Relaxed structures: In2Ga3AsSb4

One point defect at a time was put into In2Ga3AsSb4: In vacancy (next to 2 As and 2 Sb); Ga-on-In antisite (next to 2 As and 2 Sb); In-on-Sb antisite (site 3 of 4). The perfect cell has 30 atoms. Its lattice was held, and the atoms relaxed.

In2Ga3AsSb4 (Imm2), relaxed in r2SCAN+D3(BJ):
{"group": "Imm2", "cell": {"a": 4.363, "b": 4.374, "c": 30.944}, "sites": [["As", "2b", 0, 0.5, 0.6528], ["Ga", "2a", 0, 0, 0.0002], ["Ga", "2a", 0, 0, 0.1948], ["Ga", "2a", 0, 0, 0.4027], ["In", "2a", 0, 0, 0.6043], ["In", "2a", 0, 0, 0.7986], ["Sb", "2b", 0, 0.5, 0.0483], ["Sb", "2b", 0, 0.5, 0.2429], ["Sb", "2b", 0, 0.5, 0.4513], ["Sb", "2b", 0, 0.5, 0.8542]]}

A neutral In vacancy (next to 2 As and 2 Sb) in In2Ga3AsSb4 (Imm2), 30-atom cell, relaxed in r2SCAN:
29
Lattice="4.3867 4.3985 0 8.7734 -4.3985 0 -2.1934 -2.1993 -15.5509" pbc="T T T"
Ga 6.512 -2.162 -15.457
Ga 2.261 2.162 -15.457
Ga 2.193 -2.199 -15.43
Sb 6.58 -4.399 -13.987
Sb 2.671 -0.011 -13.907
Sb 6.102 0.011 -13.907
In 4.231 -4.369 -12.257
In 0.156 -0.029 -12.257
As 0.052 -2.339 -10.982
As 4.335 -2.059 -10.982
As 8.773 -2.199 -10.786
Ga 2.193 -2.199 -9.65
Ga 6.462 -2.227 -9.61
Ga 2.312 2.227 -9.61
Sb 2.211 0.009 -8.061
Sb 6.563 -0.009 -8.061
Sb 6.58 -4.399 -8.02
In 0.03 0.017 -6.32
In 4.387 0 -6.292
In 8.744 -0.017 -6.32
Sb 4.376 -2.224 -4.524
Sb 8.773 -2.199 -4.522
Sb 4.397 2.224 -4.524
Ga 6.578 -2.246 -3.009
Ga 10.969 -2.153 -3.009
Ga 6.58 2.199 -2.97
Sb 6.552 -0.055 -1.486
Sb 2.221 0.055 -1.486
Sb 10.967 0 -1.4

A neutral In vacancy (next to 2 As and 2 Sb) in In2Ga3AsSb4 (Imm2), 30-atom cell, relaxed in PBEsol:
29
Lattice="4.3713 4.385 0 8.7426 -4.385 0 -2.1856 -2.1925 -15.463" pbc="T T T"
Ga 2.186 -2.192 -15.284
Ga 6.486 -2.129 -15.339
Ga 2.257 2.129 -15.339
Sb 6.557 -4.385 -13.905
Sb 2.719 -0.013 -13.751
Sb 6.023 0.013 -13.751
In 4.225 -4.349 -12.183
In 0.146 -0.035 -12.183
As 4.317 -1.992 -10.994
As 4.425 1.992 -10.994
As 8.743 -2.192 -10.723
Ga 2.186 -2.192 -9.647
Ga 6.42 -2.214 -9.585
Ga 2.322 2.214 -9.585
Sb 6.557 -4.385 -8.003
Sb 2.199 -0.002 -8.042
Sb 6.544 0.002 -8.042
In 0.026 0.018 -6.299
In 4.371 0 -6.275
In 8.717 -0.018 -6.299
Sb 4.362 -2.219 -4.501
Sb 8.743 -2.192 -4.498
Sb 4.38 2.219 -4.501
Ga 6.556 -2.24 -2.982
Ga 10.929 -2.145 -2.982
Ga 6.557 2.192 -2.944
Sb 6.52 -0.053 -1.451
Sb 2.222 0.053 -1.451
Sb 10.928 0 -1.368

A neutral In vacancy (next to 2 As and 2 Sb) in In2Ga3AsSb4 (Imm2), 30-atom cell, relaxed in r2SCAN+D3(BJ):
29
Lattice="4.3627 4.3743 0 8.7253 -4.3743 0 -2.1813 -2.1872 -15.4721" pbc="T T T"
Ga 6.474 -2.143 -15.368
Ga 2.251 2.143 -15.368
Ga 2.181 -2.187 -15.332
Sb 6.544 -4.374 -13.913
Sb 2.683 -0.011 -13.811
Sb 6.043 0.011 -13.811
In 4.205 -4.34 -12.193
In 0.157 -0.034 -12.193
As 4.31 -2.023 -10.951
As 4.415 2.023 -10.951
As 8.725 -2.187 -10.734
Ga 2.181 -2.187 -9.618
Ga 6.421 -2.212 -9.574
Ga 2.304 2.212 -9.574
Sb 6.544 -4.374 -7.992
Sb 2.197 0.006 -8.031
Sb 6.528 -0.006 -8.031
In 0.028 0.018 -6.293
In 4.363 0 -6.265
In 8.697 -0.018 -6.293
Sb 4.353 -2.213 -4.5
Sb 8.725 -2.187 -4.498
Sb 4.372 2.213 -4.5
Ga 6.543 -2.236 -2.989
Ga 10.908 -2.139 -2.989
Ga 6.544 2.187 -2.951
Sb 6.513 -0.055 -1.47
Sb 2.213 0.055 -1.47
Sb 10.907 0 -1.382

A neutral Ga-on-In antisite (next to 2 As and 2 Sb) in In2Ga3AsSb4 (Imm2), 30-atom cell, relaxed in r2SCAN:
30
Lattice="4.3867 4.3985 0 8.7734 -4.3985 0 -2.1934 -2.1993 -15.5509" pbc="T T T"
Ga 2.193 -2.199 -15.478
Ga 6.562 -2.179 -15.511
Ga 2.211 2.179 -15.511
Sb 6.58 -4.398 -14.045
Sb 2.289 0.001 -13.955
Sb 6.485 -0.001 -13.955
In 4.374 -4.371 -12.312
In 0.013 -0.028 -12.312
Ga 4.387 0 -12.31
As -0.003 -2.308 -10.887
As 4.39 -2.091 -10.887
As 8.773 -2.199 -10.817
Ga 2.193 -2.199 -9.556
Ga 6.571 -2.171 -9.526
Ga 2.203 2.171 -9.526
Sb 6.58 -4.399 -8.047
Sb 2.18 -0.018 -8.016
Sb 6.593 0.018 -8.016
In 8.759 -4.394 -6.278
In 4.387 0 -6.278
In 8.788 -0.005 -6.278
Sb 4.394 -2.204 -4.535
Sb 8.773 -2.199 -4.534
Sb 4.379 2.204 -4.535
Ga 6.585 -2.204 -3.009
Ga 10.962 -2.194 -3.009
Ga 6.58 2.199 -3.014
Sb 2.207 0.006 -1.489
Sb 6.567 -0.006 -1.489
Sb 10.967 0 -1.475

A neutral Ga-on-In antisite (next to 2 As and 2 Sb) in In2Ga3AsSb4 (Imm2), 30-atom cell, relaxed in PBEsol:
30
Lattice="4.3713 4.385 0 8.7426 -4.385 0 -2.1856 -2.1925 -15.463" pbc="T T T"
Ga 2.186 -2.192 -15.389
Ga 6.539 -2.17 -15.423
Ga 2.204 2.17 -15.423
Sb 6.557 -4.385 -13.967
Sb 2.28 0 -13.874
Sb 6.462 0 -13.874
In 4.36 -4.358 -12.241
In 0.011 -0.027 -12.241
Ga 4.371 0 -12.237
As -0.003 -2.298 -10.824
As 8.743 -2.192 -10.754
As 4.374 -2.087 -10.824
Ga 2.186 -2.192 -9.502
Ga 6.546 -2.164 -9.472
Ga 2.196 2.164 -9.472
Sb 6.557 -4.385 -8.002
Sb 2.173 -0.019 -7.969
Sb 6.57 0.019 -7.969
In 8.727 -4.38 -6.243
In 4.371 0 -6.242
In 8.758 -0.005 -6.243
Sb 4.38 -2.198 -4.512
Sb 8.743 -2.192 -4.511
Sb 4.363 2.198 -4.512
Ga 6.563 -2.197 -2.993
Ga 10.922 -2.188 -2.993
Ga 6.557 2.192 -2.999
Sb 2.2 0.006 -1.482
Sb 6.543 -0.006 -1.482
Sb 10.928 0 -1.467

A neutral Ga-on-In antisite (next to 2 As and 2 Sb) in In2Ga3AsSb4 (Imm2), 30-atom cell, relaxed in r2SCAN+D3(BJ):
30
Lattice="4.3627 4.3743 0 8.7253 -4.3743 0 -2.1813 -2.1872 -15.4721" pbc="T T T"
Ga 2.181 -2.187 -15.399
Ga 6.526 -2.165 -15.433
Ga 2.199 2.165 -15.433
Sb 6.544 -4.374 -13.976
Sb 2.276 0 -13.883
Sb 6.45 0 -13.883
In 4.352 -4.347 -12.249
In 0.011 -0.027 -12.249
Ga 4.363 0 -12.249
As 8.725 -2.187 -10.76
As 4.366 -2.078 -10.832
As 4.36 2.078 -10.832
Ga 2.181 -2.187 -9.51
Ga 6.533 -2.158 -9.479
Ga 2.192 2.158 -9.479
Sb 6.544 -4.374 -8.01
Sb 2.168 -0.019 -7.976
Sb 6.557 0.019 -7.976
In 8.709 -4.369 -6.247
In 4.363 0 -6.247
In 8.741 -0.005 -6.247
Sb 4.371 -2.193 -4.51
Sb 8.725 -2.187 -4.509
Sb 4.354 2.193 -4.51
Ga 6.55 -2.192 -2.992
Ga 10.901 -2.183 -2.992
Ga 6.544 2.187 -2.999
Sb 2.195 0.006 -1.481
Sb 6.53 -0.006 -1.481
Sb 10.907 0 -1.466

A neutral In-on-Sb antisite (site 3 of 4) in In2Ga3AsSb4 (Imm2), 30-atom cell, relaxed in r2SCAN:
30
Lattice="4.3867 4.3985 0 8.7734 -4.3985 0 -2.1934 -2.1993 -15.5509" pbc="T T T"
Ga -2.172 -2.208 -15.54
Ga 2.172 -2.191 -15.54
Ga 6.58 -2.199 -15.537
Sb 6.602 -4.404 -14.061
Sb 6.558 0.006 -14.061
Sb 2.193 0 -14.043
In 4.387 -4.399 -12.37
In 8.778 -4.38 -12.302
In 4.382 -0.019 -12.302
As 0 -2.199 -10.832
As 4.407 -2.244 -10.824
As 8.753 -2.154 -10.824
Ga 2.204 -2.191 -9.527
Ga 6.58 -2.199 -9.508
Ga 10.956 -2.207 -9.527
In 2.193 0 -8.133
Sb 6.674 -4.4 -7.997
Sb 6.486 0.002 -7.997
In 8.773 0 -6.307
In 0.137 0.019 -6.187
In 4.25 -0.019 -6.187
Sb 4.395 -2.238 -4.506
Sb 8.765 -2.16 -4.506
Sb 4.387 2.199 -4.489
Ga 6.58 -2.199 -2.991
Ga 10.957 -2.176 -3
Ga 6.59 2.176 -3
Sb 2.193 0 -1.525
Sb 6.569 -0.007 -1.484
Sb 10.978 0.007 -1.484

A neutral In-on-Sb antisite (site 3 of 4) in In2Ga3AsSb4 (Imm2), 30-atom cell, relaxed in PBEsol:
30
Lattice="4.3713 4.385 0 8.7426 -4.385 0 -2.1856 -2.1925 -15.463" pbc="T T T"
Ga -2.161 -2.202 -15.451
Ga 2.161 -2.183 -15.451
Ga 6.557 -2.192 -15.447
Sb 6.582 -4.392 -13.978
Sb 2.186 0 -13.959
Sb 6.532 0.007 -13.978
In 4.371 -4.385 -12.302
In 8.749 -4.362 -12.227
In 4.365 -0.023 -12.227
As 0 -2.192 -10.766
As 4.39 -2.239 -10.756
As 8.724 -2.146 -10.756
Ga 2.194 -2.192 -9.481
Ga 6.557 -2.192 -9.45
Ga 10.92 -2.193 -9.481
In 2.186 0 -8.085
Sb 6.651 -4.39 -7.941
Sb 6.463 0.005 -7.941
In 8.743 0 -6.275
In 0.144 0.017 -6.164
In 4.227 -0.017 -6.164
Sb 4.382 -2.23 -4.486
Sb 8.732 -2.155 -4.486
Sb 4.371 2.192 -4.468
Ga 6.557 -2.192 -2.974
Ga 10.918 -2.169 -2.988
Ga 6.567 2.169 -2.988
Sb 2.186 0 -1.521
Sb 6.545 -0.006 -1.474
Sb 10.94 0.006 -1.474

A neutral In-on-Sb antisite (site 3 of 4) in In2Ga3AsSb4 (Imm2), 30-atom cell, relaxed in r2SCAN+D3(BJ):
30
Lattice="4.3627 4.3743 0 8.7253 -4.3743 0 -2.1813 -2.1872 -15.4721" pbc="T T T"
Ga -2.158 -2.195 -15.461
Ga 2.158 -2.18 -15.461
Ga 6.544 -2.187 -15.46
Sb 6.569 -4.379 -13.989
Sb 2.181 0 -13.974
Sb 6.519 0.005 -13.989
In 4.363 -4.374 -12.308
In 8.733 -4.349 -12.236
In 4.355 -0.025 -12.236
As 0 -2.187 -10.782
As 4.38 -2.236 -10.762
As 8.708 -2.138 -10.762
Ga 2.184 -2.185 -9.481
Ga 6.544 -2.187 -9.456
Ga 2.179 2.185 -9.481
In 2.181 0 -8.102
Sb 6.646 -4.376 -7.952
Sb 6.442 0.002 -7.952
In 8.725 0 -6.282
In 0.15 0.015 -6.157
In 4.213 -0.015 -6.157
Sb 4.37 -2.227 -4.485
Sb 8.718 -2.147 -4.485
Sb 4.363 2.187 -4.462
Ga 6.544 -2.187 -2.979
Ga 10.896 -2.162 -2.984
Ga 6.555 2.162 -2.984
Sb 2.181 0 -1.518
Sb 6.533 -0.008 -1.475
Sb 10.918 0.008 -1.475
